Crystal record: In5Al3P3Sb5 (Pm)

In5Al3P3Sb5 was derived from In5Ga3P3Sb5 (Pm; itself made from InSb by substitution) by replacing Ga by Al.

VASP relaxed the cell in r2SCAN, with PBE PAW potentials (Al, P, In_d, Sb), a 450 eV cutoff, Gaussian smearing of 0.02 eV. That geometry also served for the hybrid r2SCAN0 (VASP). A copy was also relaxed with PBEsol (VASP) and the machine-learned potential SevenNet-l3i5.

Computing times, on virtual CPUs of a shared Intel Xeon server
Method | k-points | One run
r2SCAN (VASP) | 4×6×2 | 2.9 min on 8 CPUs
PBEsol (VASP) | 4×6×2 | 2.7 min on 4 CPUs
r2SCAN+D4 (VASP) | 4×6×2 | 9.8 min on 4 CPUs
r2SCAN0 (VASP) | 2×4×1 | 13 min on 4 CPUs
SevenNet-l3i5 | n/a | under 1 s on 1 CPU
One run is the wall time to compute the 16-atom cell from scratch, at fixed geometry with those k-points, plus any analysis of its bands, orbitals and charges, which differs between methods.

The formation energy's elemental references include orthorhombic P.

The crystal is monoclinic (Pm). Its primitive cell in POSCAR format:
In5Al3P3Sb5
1.0
0 -1.2915 7.4187
4.3545 0 0
0 14.451 0.0066
P Al In Sb
3 3 5 5
Direct
0.9208 0 0.814
0.1972 0 0.5652
0.7004 0 0.0539
0.9737 0 0.9854
0.7714 0.5 0.7598
0.4867 0 0.5147
0.5173 0.5 0.0032
0.2272 0 0.7474
0.0192 0.5 0.5082
0.2528 0.5 0.2447
0.7491 0 0.235
0.4473 0.5 0.8088
0.6852 0.5 0.5738
0.9382 0.5 0.3133
0.4469 0 0.3242
0.1664 0.5 0.0484

Method | Band gap (eV) | Formation energy (eV/atom) | Volume per atom (Å³) | Bulk modulus (GPa)
r2SCAN | 0.15 | −0.275 | 29.18 | n/a
r2SCAN0 | 1.31 | n/a | n/a | n/a
PBEsol | 0.00 | −0.120 | 28.84 | n/a
SevenNet-l3i5 | n/a | −0.195 | 30.10 | 47

The r2SCAN gap is so narrow that the bands may be crossed or inverted.

At 0 K, SevenNet-l3i5 finds no imaginary vibration in a supercell of 32 atoms.